Relaxed structures: CdO

The amount of In in strained CdO was varied, by putting it in place of one Cd atom in cells of 32, 16 and 8 atoms. In each cell the atoms and the lattice normal to the strained plane relaxed.

CdO (Cmc21), under +1% of biaxial strain in the (11-20) plane, relaxed in PBEsol (VASP) (doubtful):
{"group": "Cmc2_1", "cell": {"a": 3.586, "b": 6.364, "c": 5.742}, "sites": [["Cd", "4a", 0, 0.3352, 0.5005], ["O", "4a", 0, 0.3358, 0.1146]]}

In substituting for Cd in CdO (Cmc21), under +1% of biaxial strain in the (11-20) plane, 6.25% In, relaxed in PBEsol (VASP):
32
Lattice="-5.7421 6.3645 0 -5.7421 -6.3645 0 -5.7421 0 7.1695" pbc="T T T"
O -5.079 -4.217 0.01
O -7.949 -2.144 0.011
Cd -5.743 -2.131 0
Cd -8.61 2.126 0.001
O -5.089 2.131 0.002
O -2.246 -2.081 0.079
O -7.987 -5.426 1.792
In -2.855 -1.056 1.792
O -10.872 -1.049 1.792
Cd -8.654 -1.048 1.792
O -4.952 -1.042 1.792
O -7.95 1.036 1.792
Cd -5.749 1.049 1.792
Cd -11.47 1.057 1.792
O -7.988 4.283 3.506
Cd -8.62 -4.232 3.587
Cd -11.469 -2.143 3.599
O -7.949 -2.144 3.574
Cd -5.743 -2.131 3.584
O -10.821 2.148 3.575
Cd -8.61 2.126 3.584
O -5.089 2.131 3.583
Cd -14.352 -1.039 5.399
O -10.823 -1.047 5.382
Cd -8.61 -1.039 5.356
O -13.692 1.054 5.375
Cd -11.476 1.051 5.367
O -7.95 1.054 5.379
Cd -5.734 1.051 5.388
O -10.823 5.317 5.372
Cd -8.62 2.133 7.167
Cd -11.469 4.222 7.155

In substituting for Cd in CdO (Cmc21), under +1% of biaxial strain in the (11-20) plane, 12.5% In, relaxed in PBEsol (VASP):
16
Lattice="5.7421 0 -3.5852 5.7421 0 3.5852 0 -6.3645 3.5852" pbc="T T T"
O 6.368 -1.046 -1.793
O 3.502 -2.087 -0.066
O 6.4 -4.223 0.006
Cd 5.751 -2.138 0.004
O 9.244 -2.087 0.066
O 3.484 -5.408 1.793
Cd 5.741 -5.308 1.793
O 9.296 -5.329 1.793
O 6.528 -1.051 1.793
In 8.631 -1.055 1.793
Cd 2.833 -1.034 1.793
Cd 2.867 -4.239 3.6
O 6.4 -4.223 3.579
Cd 8.609 -4.239 3.57
Cd 5.751 -2.138 3.581
Cd 5.758 -5.311 5.378

In substituting for Cd in CdO (Cmc21), under +1% of biaxial strain in the (11-20) plane, 25% In, relaxed in PBEsol (VASP) (doubtful):
8
Lattice="0 0 -3.6067 0 3.1822 -1.8033 11.4843 0 0" pbc="T T T"
O 0.608 2.131 -3.607
Cd 2.859 2.133 -3.607
O 6.526 2.131 -3.607
In 8.62 2.129 -3.607
Cd 0.069 1.049 -1.803
O 3.532 1.052 -1.803
Cd 5.706 1.051 -1.803
O 9.177 1.053 -1.803
